Relaxed structures: PdNi2Al

In PdNi2Al, every Al atom was replaced by Zn, Ga, In or Tl. Each began in the structure of PdNi2Al, and the atoms and the lattice relaxed within its symmetry.

PdNi2Al (P4/mmm), spin-polarized, relaxed in BLYP (VASP):
{"group": "P4/mmm", "cell": {"a": 3.711, "c": 3.832}, "sites": [["Al", "1c", 0.5, 0.5, 0], ["Ni", "2e", 0, 0.5, 0.5], ["Pd", "1a", 0, 0, 0]]}

PdNi2Al (P4/mmm), spin-polarized, relaxed in r2SCAN+rVV10 (our DFT code):
{"group": "P4/mmm", "cell": {"a": 3.611, "c": 3.71}, "sites": [["Al", "1c", 0.5, 0.5, 0], ["Ni", "2e", 0, 0.5, 0.5], ["Pd", "1a", 0, 0, 0]]}

PdNi2Al (P4/mmm), spin-polarized, relaxed in rMS-RPBEl (VASP):
{"group": "P4/mmm", "cell": {"a": 3.625, "c": 3.727}, "sites": [["Al", "1c", 0.5, 0.5, 0], ["Ni", "2e", 0, 0.5, 0.5], ["Pd", "1a", 0, 0, 0]]}

PdNi2Al (P4/mmm), spin-polarized, relaxed in HSE03 (our DFT code):
{"group": "P4/mmm", "cell": {"a": 3.587, "c": 3.961}, "sites": [["Al", "1c", 0.5, 0.5, 0], ["Ni", "2e", 0, 0.5, 0.5], ["Pd", "1a", 0, 0, 0]]}

PdNi2Zn (P4/mmm), spin-polarized, relaxed in BLYP (VASP):
{"group": "P4/mmm", "cell": {"a": 3.727, "c": 3.883}, "sites": [["Ni", "2e", 0, 0.5, 0.5], ["Pd", "1a", 0, 0, 0], ["Zn", "1c", 0.5, 0.5, 0]]}

PdNi2Zn (P4/mmm), spin-polarized, relaxed in r2SCAN+rVV10 (our DFT code):
{"group": "P4/mmm", "cell": {"a": 3.594, "c": 3.758}, "sites": [["Ni", "2e", 0, 0.5, 0.5], ["Pd", "1a", 0, 0, 0], ["Zn", "1c", 0.5, 0.5, 0]]}

PdNi2Zn (P4/mmm), spin-polarized, relaxed in rMS-RPBEl (VASP):
{"group": "P4/mmm", "cell": {"a": 3.605, "c": 3.785}, "sites": [["Ni", "2e", 0, 0.5, 0.5], ["Pd", "1a", 0, 0, 0], ["Zn", "1c", 0.5, 0.5, 0]]}

PdNi2Zn (P4/mmm), spin-polarized, relaxed in HSE06 (our DFT code):
{"group": "P4/mmm", "cell": {"a": 3.685, "c": 3.892}, "sites": [["Ni", "2e", 0, 0.5, 0.5], ["Pd", "1a", 0, 0, 0], ["Zn", "1c", 0.5, 0.5, 0]]}

PdNi2Zn (P4/mmm), spin-polarized, relaxed in HSE03 (our DFT code):
{"group": "P4/mmm", "cell": {"a": 3.677, "c": 3.901}, "sites": [["Ni", "2e", 0, 0.5, 0.5], ["Pd", "1a", 0, 0, 0], ["Zn", "1c", 0.5, 0.5, 0]]}

PdNi2Ga (P4/mmm), spin-polarized, relaxed in BLYP (VASP):
{"group": "P4/mmm", "cell": {"a": 3.768, "c": 3.817}, "sites": [["Ga", "1c", 0.5, 0.5, 0], ["Ni", "2e", 0, 0.5, 0.5], ["Pd", "1a", 0, 0, 0]]}

PdNi2Ga (P4/mmm), spin-polarized, relaxed in r2SCAN+rVV10 (our DFT code):
{"group": "P4/mmm", "cell": {"a": 3.636, "c": 3.696}, "sites": [["Ga", "1c", 0.5, 0.5, 0], ["Ni", "2e", 0, 0.5, 0.5], ["Pd", "1a", 0, 0, 0]]}

PdNi2Ga (P4/mmm), spin-polarized, relaxed in rMS-RPBEl (VASP):
{"group": "P4/mmm", "cell": {"a": 3.646, "c": 3.719}, "sites": [["Ga", "1c", 0.5, 0.5, 0], ["Ni", "2e", 0, 0.5, 0.5], ["Pd", "1a", 0, 0, 0]]}

PdNi2Ga (P4/mmm), spin-polarized, relaxed in HSE03 (our DFT code) (doubtful: it relaxed to a cell whose proportions differ from the given one's by over 8%):
{"group": "P4/mmm", "cell": {"a": 3.609, "c": 3.97}, "sites": [["Ga", "1c", 0.5, 0.5, 0], ["Ni", "2e", 0, 0.5, 0.5], ["Pd", "1a", 0, 0, 0]]}

PdNi2In (P4/mmm), spin-polarized, relaxed in BLYP (VASP):
{"group": "P4/mmm", "cell": {"a": 3.962, "c": 3.871}, "sites": [["In", "1c", 0.5, 0.5, 0], ["Ni", "2e", 0, 0.5, 0.5], ["Pd", "1a", 0, 0, 0]]}

PdNi2In (P4/mmm), spin-polarized, relaxed in r2SCAN+rVV10 (our DFT code):
{"group": "P4/mmm", "cell": {"a": 3.821, "c": 3.746}, "sites": [["In", "1c", 0.5, 0.5, 0], ["Ni", "2e", 0, 0.5, 0.5], ["Pd", "1a", 0, 0, 0]]}

PdNi2In (P4/mmm), spin-polarized, relaxed in rMS-RPBEl (VASP):
{"group": "P4/mmm", "cell": {"a": 3.836, "c": 3.776}, "sites": [["In", "1c", 0.5, 0.5, 0], ["Ni", "2e", 0, 0.5, 0.5], ["Pd", "1a", 0, 0, 0]]}

PdNi2In (P4/mmm), spin-polarized, relaxed in HSE03 (our DFT code) (doubtful):
{"group": "P4/mmm", "cell": {"a": 3.808, "c": 4.066}, "sites": [["In", "1c", 0.5, 0.5, 0], ["Ni", "2e", 0, 0.5, 0.5], ["Pd", "1a", 0, 0, 0]]}

PdNi2Tl (P4/mmm), spin-polarized, relaxed in PBEsol (our DFT code):
{"group": "P4/mmm", "cell": {"a": 3.911, "c": 3.682}, "sites": [["Ni", "2e", 0, 0.5, 0.5], ["Pd", "1a", 0, 0, 0], ["Tl", "1c", 0.5, 0.5, 0]]}

PdNi2Tl (P4/mmm), spin-polarized, relaxed in BLYP (VASP):
{"group": "P4/mmm", "cell": {"a": 4.068, "c": 3.849}, "sites": [["Ni", "2e", 0, 0.5, 0.5], ["Pd", "1a", 0, 0, 0], ["Tl", "1c", 0.5, 0.5, 0]]}

PdNi2Tl (P4/mmm), spin-polarized, relaxed in r2SCAN+rVV10 (our DFT code):
{"group": "P4/mmm", "cell": {"a": 3.906, "c": 3.72}, "sites": [["Ni", "2e", 0, 0.5, 0.5], ["Pd", "1a", 0, 0, 0], ["Tl", "1c", 0.5, 0.5, 0]]}

PdNi2Tl (P4/mmm), spin-polarized, relaxed in rMS-RPBEl (VASP):
{"group": "P4/mmm", "cell": {"a": 3.906, "c": 3.768}, "sites": [["Ni", "2e", 0, 0.5, 0.5], ["Pd", "1a", 0, 0, 0], ["Tl", "1c", 0.5, 0.5, 0]]}

PdNi2Tl (P4/mmm), spin-polarized, relaxed in HSE06 (our DFT code) (doubtful):
{"group": "P4/mmm", "cell": {"a": 3.912, "c": 4.029}, "sites": [["Ni", "2e", 0, 0.5, 0.5], ["Pd", "1a", 0, 0, 0], ["Tl", "1c", 0.5, 0.5, 0]]}

PdNi2Tl (P4/mmm), spin-polarized, relaxed in HSE03 (our DFT code) (doubtful):
{"group": "P4/mmm", "cell": {"a": 3.921, "c": 4.017}, "sites": [["Ni", "2e", 0, 0.5, 0.5], ["Pd", "1a", 0, 0, 0], ["Tl", "1c", 0.5, 0.5, 0]]}

PdNi2Ga (P4/mmm), held on the lattice of PdNi2Al, spin-polarized, relaxed in r2SCAN (our DFT code):
{"group": "P4/mmm", "cell": {"a": 3.622, "c": 3.722}, "sites": [["Ga", "1c", 0.5, 0.5, 0], ["Ni", "2e", 0, 0.5, 0.5], ["Pd", "1a", 0, 0, 0]]}

PdNi2Ga (P4/mmm), held on the lattice of PdNi2Al, spin-polarized, relaxed in PBEsol (our DFT code):
{"group": "P4/mmm", "cell": {"a": 3.613, "c": 3.701}, "sites": [["Ga", "1c", 0.5, 0.5, 0], ["Ni", "2e", 0, 0.5, 0.5], ["Pd", "1a", 0, 0, 0]]}

PdNi2Ga (P4/mmm), held on the lattice of PdNi2Al, spin-polarized, relaxed in BLYP (VASP):
{"group": "P4/mmm", "cell": {"a": 3.711, "c": 3.832}, "sites": [["Ga", "1c", 0.5, 0.5, 0], ["Ni", "2e", 0, 0.5, 0.5], ["Pd", "1a", 0, 0, 0]]}

PdNi2Ga (P4/mmm), held on the lattice of PdNi2Al, spin-polarized, relaxed in r2SCAN+rVV10 (our DFT code):
{"group": "P4/mmm", "cell": {"a": 3.611, "c": 3.71}, "sites": [["Ga", "1c", 0.5, 0.5, 0], ["Ni", "2e", 0, 0.5, 0.5], ["Pd", "1a", 0, 0, 0]]}

PdNi2Ga (P4/mmm), held on the lattice of PdNi2Al, spin-polarized, relaxed in rMS-RPBEl (VASP):
{"group": "P4/mmm", "cell": {"a": 3.625, "c": 3.727}, "sites": [["Ga", "1c", 0.5, 0.5, 0], ["Ni", "2e", 0, 0.5, 0.5], ["Pd", "1a", 0, 0, 0]]}

PdNi2Ga (P4/mmm), held on the lattice of PdNi2Al, spin-polarized, relaxed in HSE06 (our DFT code):
{"group": "P4/mmm", "cell": {"a": 3.583, "c": 3.964}, "sites": [["Ga", "1c", 0.5, 0.5, 0], ["Ni", "2e", 0, 0.5, 0.5], ["Pd", "1a", 0, 0, 0]]}

PdNi2Ga (P4/mmm), held on the lattice of PdNi2Al, spin-polarized, relaxed in HSE03 (our DFT code):
{"group": "P4/mmm", "cell": {"a": 3.587, "c": 3.961}, "sites": [["Ga", "1c", 0.5, 0.5, 0], ["Ni", "2e", 0, 0.5, 0.5], ["Pd", "1a", 0, 0, 0]]}
